Relaxed structures: Sn2Si3Ge5

In Sn2Si3Ge5, a fraction x of the Sn atoms was replaced by Pb. Every composition used one cell of 10 atoms with 2 of these sites, and the atoms and the lattice relaxed.

Sn2Si3Ge5 (Imm2), relaxed in PBEsol (VASP):
{"group": "Imm2", "cell": {"a": 4.063, "b": 20.316, "c": 5.772}, "sites": [["Ge", "2b", 0, 0.5, 0.7325], ["Ge", "4d", 0, 0.0997, 0.7799], ["Ge", "4d", 0, 0.291, 0.7292], ["Si", "2a", 0, 0, 0.0034], ["Si", "4d", 0, 0.2004, 0.9977], ["Sn", "4d", 0, 0.3957, 0.0001]]}

Sn2Si3Ge5 (Imm2), relaxed in LAK (VASP):
{"group": "Imm2", "cell": {"a": 4.134, "b": 20.681, "c": 5.886}, "sites": [["Ge", "2a", 0, 0, 0.7313], ["Ge", "4d", 0, 0.2085, 0.7297], ["Ge", "4d", 0, 0.4001, 0.7806], ["Si", "2b", 0, 0.5, 0.003], ["Si", "4d", 0, 0.2991, 0.9966], ["Sn", "4d", 0, 0.1037, 0.001]]}

SnPbSi3Ge5 (Cm), relaxed in r2SCAN (VASP):
{"group": "Cm", "cell": {"a": 21.266, "b": 4.087, "c": 5.83, "beta": 105.89}, "sites": [["Ge", "2a", 0.0997, 0.5, 0.8084], ["Ge", "2a", 0.2115, 0, 0.4858], ["Ge", "2a", 0.2911, 0.5, 0.0638], ["Ge", "2a", 0.4003, 0, 0.6225], ["Ge", "2a", 0.4973, 0.5, 0.2675], ["Pb", "2a", 0.1043, 0, 0.1048], ["Si", "2a", 0.2016, 0.5, 0.7045], ["Si", "2a", 0.3003, 0, 0.3033], ["Si", "2a", 0.499, 0, 0.4952], ["Sn", "2a", 0.3948, 0.5, 0.8941]]}

SnPbSi3Ge5 (Cm), relaxed in PBEsol (VASP):
{"group": "Cm", "cell": {"a": 21.238, "b": 4.079, "c": 5.822, "beta": 105.9}, "sites": [["Ge", "2a", 0.0997, 0.5, 0.8077], ["Ge", "2a", 0.2119, 0, 0.4867], ["Ge", "2a", 0.2908, 0.5, 0.0642], ["Ge", "2a", 0.4004, 0, 0.6225], ["Ge", "2a", 0.4972, 0.5, 0.2666], ["Pb", "2a", 0.1047, 0, 0.1063], ["Si", "2a", 0.2015, 0.5, 0.7042], ["Si", "2a", 0.3005, 0, 0.3031], ["Si", "2a", 0.499, 0, 0.4949], ["Sn", "2a", 0.3943, 0.5, 0.8938]]}

SnPbSi3Ge5 (Cm), relaxed in LAK (VASP):
{"group": "Cm", "cell": {"a": 21.629, "b": 4.155, "c": 5.939, "beta": 105.92}, "sites": [["Ge", "2a", 0.0998, 0.5, 0.8068], ["Ge", "2a", 0.2115, 0, 0.4864], ["Ge", "2a", 0.2913, 0.5, 0.0643], ["Ge", "2a", 0.4002, 0, 0.6219], ["Ge", "2a", 0.4972, 0.5, 0.2685], ["Pb", "2a", 0.104, 0, 0.1037], ["Si", "2a", 0.2019, 0.5, 0.7056], ["Si", "2a", 0.3, 0, 0.3041], ["Si", "2a", 0.4989, 0, 0.4949], ["Sn", "2a", 0.3951, 0.5, 0.8939]]}

SnPbSi3Ge5 (Cm), relaxed in LDA (CP2K):
{"group": "Cm", "cell": {"a": 20.946, "b": 4.031, "c": 5.725, "beta": 105.85}, "sites": [["Ge", "2a", 0.0998, 0.5, 0.814], ["Ge", "2a", 0.2102, 0, 0.4819], ["Ge", "2a", 0.2916, 0.5, 0.0624], ["Ge", "2a", 0.4002, 0, 0.6242], ["Ge", "2a", 0.4981, 0.5, 0.2667], ["Pb", "2a", 0.104, 0, 0.104], ["Si", "2a", 0.2012, 0.5, 0.7034], ["Si", "2a", 0.3002, 0, 0.3025], ["Si", "2a", 0.4993, 0, 0.4961], ["Sn", "2a", 0.3953, 0.5, 0.8947]]}

Pb2Si3Ge5 (Imm2), relaxed in PBEsol (VASP):
{"group": "Imm2", "cell": {"a": 4.091, "b": 20.544, "c": 5.879}, "sites": [["Ge", "2a", 0, 0, 0.7288], ["Ge", "4d", 0, 0.2122, 0.7223], ["Ge", "4d", 0, 0.4004, 0.7904], ["Pb", "4d", 0, 0.1061, 0.9986], ["Si", "2b", 0, 0.5, 0.0047], ["Si", "4d", 0, 0.2994, 0.9969]]}

Pb2Si3Ge5 (Imm2), relaxed in LAK (VASP):
{"group": "Imm2", "cell": {"a": 4.174, "b": 20.922, "c": 6.005}, "sites": [["Ge", "2a", 0, 0, 0.7264], ["Ge", "4d", 0, 0.2117, 0.722], ["Ge", "4d", 0, 0.4002, 0.7915], ["Pb", "4d", 0, 0.1053, 0.0004], ["Si", "2b", 0, 0.5, 0.005], ["Si", "4d", 0, 0.2989, 0.9954]]}

Pb2Si3Ge5 (Imm2), relaxed in LDA (CP2K):
{"group": "Imm2", "cell": {"a": 4.044, "b": 20.23, "c": 5.758}, "sites": [["Ge", "2b", 0, 0.5, 0.2701], ["Ge", "4d", 0, 0.0997, 0.2156], ["Ge", "4d", 0, 0.2896, 0.2736], ["Pb", "4d", 0, 0.3951, 0], ["Si", "2a", 0, 0, 0.9965], ["Si", "4d", 0, 0.2005, 0.0025]]}
